Relaxed structures: In2GaAlN4

In In2GaAlN4, a fraction x of the In atoms was replaced by Sc. Every composition used one cell of 8 atoms with 2 of these sites, and the atoms and the lattice relaxed.

ScInGaAlN4 (Pm), relaxed in PBE (VASP):
{"group": "Pm", "cell": {"a": 5.302, "b": 3.344, "c": 5.909, "beta": 90.35}, "sites": [["Al", "1b", 0.504, 0.5, 0.1703], ["Ga", "1a", 0.006, 0, 0.327], ["In", "1a", 0.5062, 0, 0.6571], ["N", "1a", 0.0929, 0, 0.6498], ["N", "1a", 0.6274, 0, 0.3039], ["N", "1b", 0.143, 0.5, 0.184], ["N", "1b", 0.613, 0.5, 0.8659], ["Sc", "1b", 0.0075, 0.5, 0.842]]}

Sc2GaAlN4 (Pm), relaxed in PBE (VASP):
{"group": "Pm", "cell": {"a": 5.122, "b": 3.344, "c": 5.936, "beta": 90.19}, "sites": [["Al", "1b", 0.5095, 0.5, 0.166], ["Ga", "1a", 0.0077, 0, 0.331], ["N", "1a", 0.098, 0, 0.656], ["N", "1a", 0.6229, 0, 0.3056], ["N", "1b", 0.1388, 0.5, 0.1879], ["N", "1b", 0.5967, 0.5, 0.8514], ["Sc", "1a", 0.5131, 0, 0.655], ["Sc", "1b", 0.0133, 0.5, 0.8471]]}
